Monoclinic Ag2CdSn from first principles

The starting structure is that of Ag3Sn (Pmmn), with 1/3 of the Ag replaced by Cd in one ordered arrangement.

PBE: plane-wave DFT (VASP), gave the structure
PET-MAD-S 1.6: machine-learned potential, relaxed for itself

Computing times, on virtual CPUs of a shared server
Method | k-points | One run
PBE (VASP) | 7×8×7 | 5 min on 2 CPUs
PET-MAD-S 1.6 | n/a | under 1 s on 1 CPU
One run is the wall time to compute the 8-atom cell from scratch, at fixed geometry with those k-points, plus any analysis of its bands, orbitals and charges, which differs between methods.

The density of states is a broadened average over interpolated bands, and can be 20% or more from the value at the Fermi level itself.

Formation energy (eV/atom): PBE gives 0.008, PET-MAD-S 1.6 gives 0.030
Volume per atom (Å³): PBE gives 21.01, PET-MAD-S 1.6 gives 20.09
Bulk modulus (GPa): PET-MAD-S 1.6 gives 70
Density of states at E_F (states/eV per atom): PBE gives 0.35

It has no band gap in PBE.

At 0 K, PET-MAD-S 1.6 finds no imaginary vibration in a supercell of 64 atoms.

The crystal is monoclinic (P21/m). Its primitive cell in fractional coordinates:
a, b, c = 5.638, 4.924, 6.054 Å; α, β, γ = 90°, 89.33°, 90°
Ag 0.2966 0.25 0.7379
Ag 0.7034 0.75 0.2621
Ag 0.1492 0.75 0.9915
Ag 0.8508 0.25 0.0085
Cd 0.1708 0.75 0.4893
Cd 0.8292 0.25 0.5107
Sn 0.6382 0.75 0.7799
Sn 0.3618 0.25 0.2201